Relaxed structures: Fe2CoNi

Biaxial strain was applied to Fe2CoNi in the (001) plane. Positive strain is tensile. The atoms and the rest of the lattice relaxed, so that the only stress is the imposed one.

Fe2CoNi (P4/mmm), -0.75% biaxial strain in the (001) plane, spin-polarized, relaxed in PBE (VASP):
{"group": "P4/mmm", "cell": {"a": 2.886, "c": 5.518}, "sites": [["Co", "1c", 0.5, 0.5, 0], ["Fe", "2g", 0, 0, 0.2482], ["Ni", "1d", 0.5, 0.5, 0.5]]}

Fe2CoNi (P4/mmm), -1.5% biaxial strain in the (001) plane, spin-polarized, relaxed in PBE (VASP):
{"group": "P4/mmm", "cell": {"a": 2.864, "c": 5.593}, "sites": [["Co", "1c", 0.5, 0.5, 0], ["Fe", "2g", 0, 0, 0.2477], ["Ni", "1d", 0.5, 0.5, 0.5]]}

Fe2CoNi (P4/mmm), -2.25% biaxial strain in the (001) plane, spin-polarized, relaxed in PBE (VASP):
{"group": "P4/mmm", "cell": {"a": 2.842, "c": 5.674}, "sites": [["Co", "1c", 0.5, 0.5, 0], ["Fe", "2g", 0, 0, 0.247], ["Ni", "1d", 0.5, 0.5, 0.5]]}

Fe2CoNi (P4/mmm), -2.25% biaxial strain in the (001) plane, other dimensions held, spin-polarized, relaxed in PBE (VASP):
{"group": "P4/mmm", "cell": {"a": 2.842, "c": 5.439}, "sites": [["Co", "1c", 0.5, 0.5, 0], ["Fe", "2g", 0, 0, 0.2484], ["Ni", "1d", 0.5, 0.5, 0.5]]}
